Relaxed structures: GaAlAsSb

In GaAlAsSb, one Ga atom in 8 was replaced by Zn or Cd. All runs used one cell of 32 atoms, in which the atoms and the lattice relaxed.

Zn substituting for Ga in GaAlAsSb (Pmm2), 1 in 8, relaxed in r2SCAN (VASP):
{"group": "Fmm2", "cell": {"a": 16.685, "b": 16.718, "c": 11.858}, "sites": [["Al", "16e", 0.1239, 0.1259, 0.7605], ["Al", "16e", 0.1255, 0.1237, 0.2598], ["As", "8c", 0, 0.1247, 0.3745], ["As", "8c", 0, 0.1256, 0.8751], ["As", "16e", 0.2495, 0.1248, 0.8751], ["Ga", "4a", 0, 0, 0.4909], ["Ga", "8b", 0.25, 0.25, 0.4908], ["Ga", "8c", 0, 0.2497, 0.9899], ["Ga", "8d", 0.2485, 0, 0.9935], ["Sb", "8d", 0.122, 0, 0.1235], ["Sb", "8d", 0.1248, 0, 0.6253], ["Sb", "16e", 0.125, 0.2494, 0.124], ["Zn", "4a", 0, 0, 0.9864]]}

Zn substituting for Ga in GaAlAsSb (Pmm2), 1 in 8, relaxed in PBE (VASP):
{"group": "Fmm2", "cell": {"a": 16.861, "b": 16.913, "c": 11.987}, "sites": [["Al", "16e", 0.1239, 0.126, 0.7602], ["Al", "16e", 0.1256, 0.1236, 0.2594], ["As", "8c", 0, 0.1246, 0.3742], ["As", "8c", 0, 0.1254, 0.8748], ["As", "16e", 0.2495, 0.1247, 0.8748], ["Ga", "4a", 0, 0, 0.4912], ["Ga", "8b", 0.25, 0.25, 0.4911], ["Ga", "8c", 0, 0.2497, 0.9897], ["Ga", "8d", 0.2485, 0, 0.9939], ["Sb", "8d", 0.1216, 0, 0.1238], ["Sb", "8d", 0.1249, 0, 0.6261], ["Sb", "16e", 0.125, 0.2493, 0.1246], ["Zn", "4a", 0, 0, 0.9858]]}

Cd substituting for Ga in GaAlAsSb (Pmm2), 1 in 8, relaxed in r2SCAN (VASP):
{"group": "Fmm2", "cell": {"a": 16.735, "b": 16.816, "c": 11.906}, "sites": [["Al", "16e", 0.125, 0.1271, 0.7588], ["Al", "16e", 0.1261, 0.1247, 0.2614], ["As", "8c", 0, 0.1234, 0.3748], ["As", "8c", 0, 0.1334, 0.8683], ["As", "16e", 0.2492, 0.1252, 0.8761], ["Cd", "4a", 0, 0, 0.984], ["Ga", "4a", 0, 0, 0.4912], ["Ga", "8b", 0.25, 0.25, 0.491], ["Ga", "8c", 0, 0.2478, 0.4899], ["Ga", "8d", 0.2497, 0, 0.4933], ["Sb", "8d", 0.1239, 0, 0.6263], ["Sb", "8d", 0.1278, 0, 0.1298], ["Sb", "16e", 0.1253, 0.2487, 0.1232]]}

Cd substituting for Ga in GaAlAsSb (Pmm2), 1 in 8, relaxed in PBE (VASP):
{"group": "Fmm2", "cell": {"a": 16.912, "b": 17.004, "c": 12.039}, "sites": [["Al", "16e", 0.1249, 0.1272, 0.7583], ["Al", "16e", 0.1261, 0.1247, 0.2612], ["As", "8c", 0, 0.1235, 0.3745], ["As", "8c", 0, 0.1329, 0.8683], ["As", "16e", 0.2492, 0.1251, 0.8757], ["Cd", "4a", 0, 0, 0.9839], ["Ga", "4a", 0, 0, 0.4914], ["Ga", "8b", 0.25, 0.25, 0.491], ["Ga", "8c", 0, 0.2479, 0.49], ["Ga", "8d", 0.2499, 0, 0.4937], ["Sb", "8d", 0.124, 0, 0.6269], ["Sb", "8d", 0.1272, 0, 0.1302], ["Sb", "16e", 0.1254, 0.2486, 0.1237]]}
